Crystal record: Zr3Ti2N5 (C2/m)

The starting structure is that of ZrN (Fm-3m), with 2/5 of the Zr replaced by Ti in one ordered arrangement.

How was it computed?
The geometry is from PBE (Quantum ESPRESSO, 40 Ry cutoff) under symmetry constraints. Values from the machine-learned potential SevenNet-0 follow a separate relaxation.

Computing times, on virtual CPUs of a shared server
Method | k-points | One run
PBE (Quantum ESPRESSO) | 8×8×6 | 3.7 min on 8 CPUs
SevenNet-0 | n/a | under 1 s on 1 CPU
One run is the wall time to compute the 10-atom cell from scratch, at fixed geometry with those k-points, plus any analysis of its bands, orbitals and charges, which differs between methods.

The density of states is a broadened average over interpolated bands, and can be 20% or more from the value at the Fermi level itself.

Where are the atoms?
The crystal is monoclinic (C2/m). Its primitive cell in extended XYZ format, in Å:
10
Lattice="5.0089 -2.2428 0.0057 5.0089 2.2428 0.0057 -5.0032 0 4.9807" pbc="T T T"
N 6.074 0 2.975
N 2.983 0 4.04
N 5.009 0 0.006
N 2.032 0 0.952
N -1.059 0 2.017
Ti -2.039 0 3.981
Ti 7.054 0 1.011
Zr 0 0 0
Zr 3.992 0 1.991
Zr 1.023 0 3.001

What does the calculation predict?
Property | PBE | SevenNet-0
Formation energy (eV/atom) | −1.699 | −1.711
Volume per atom (Å³) | 11.20 | 11.34
Bulk modulus (GPa) | n/a | 285
Density of states at E_F (states/eV per atom) | 0.41 | n/a

It has no band gap in PBE, and the states at the Fermi level are mainly Ti d and Zr d.

What is known of its stability?
At 0 K, SevenNet-0 finds no imaginary vibration in a supercell of 80 atoms.